Computed properties of V3ZrS8 (R-3m)

V3ZrS8 was derived from Hf3ZrS8 (R-3m) by replacing Hf by V.

Structure relaxed by r2SCAN+D3(BJ) in the program VASP. Also run on that structure: mTASK (VASP) and LDA (GPAW). Relaxed separately: rev-vdW-DF2 (VASP).

Computing times, on virtual CPUs of a shared Intel Xeon server
Method | k-points | One run
r2SCAN+D3(BJ) (VASP) | 5×5×5 | not given
r2SCAN+D3(BJ) (GPAW) | 5×5×5 | 6.6 min on 8 CPUs
rev-vdW-DF2 (VASP) | 5×5×5 | not given
LDA (GPAW) | 5×5×5 | 3.6 min on 4 CPUs
mTASK (VASP) | 5×5×5 | not given
PBEsol+DMFT (w2dynamics) | 6×6×6 | not given
One run is the wall time to compute the 12-atom cell from scratch, at fixed geometry with those k-points, plus any analysis of its bands, orbitals and charges, which differs between methods. DMFT's k-points and times are for primitive cells, which can have fewer atoms, and one run covers its bands and all the iterations of its loop.

r2SCAN+D3(BJ) tends to overstate a metal's moments. The formation energy's elemental references include the S8 molecule. mTASK is a more strongly nonlocal form of the meta-GGA TASK, made for the gaps of low-dimensional materials. The density of states is a broadened average over interpolated bands, and can be 20% or more from the value at the Fermi level itself. The spins were started parallel, and another order may lie lower.

The crystal is trigonal, R-3m (No. 166, hexagonal axes), with a = 6.705 Å, c = 17.752 Å. Its sites are S 6c (0, 0, 0.2446), 18h (0.1578, 0.3155, 0.0846); Zr 3b (0, 0, 1/2); V 9d (0, 1/2, 1/2).

Method | Formation energy (eV/atom) | Spin moment per atom (μB) | Volume per atom (Å³) | Density of states within 0.4 eV of E_F (states/eV per atom)
r2SCAN+D3(BJ) | −1.215 | 0.26 | 19.20 | 0.44
rev-vdW-DF2 | −1.124 | 0.17 | 18.70 | 0.61
mTASK | n/a | 0.25 | n/a | 0.36
LDA | n/a | 0.14 | n/a | 0.71

It has no band gap in r2SCAN+D3(BJ), and the states at the Fermi level are mainly V d and S p. The hybrid HSE06+D3(BJ) in the program VASP has no result, as it failed a test of convergence. Dynamical mean-field theory (PBEsol+DMFT in w2dynamics; U = 4.9 eV and J = 0.64 eV on V d; a static U of 3 eV on S p) describes the paramagnet at 600 K. Such results depend on U and J, and some true Mott insulators stay metals. The paramagnet is a Fermi liquid. It has a mass enhancement of 1.5 and no large unscreened d moment.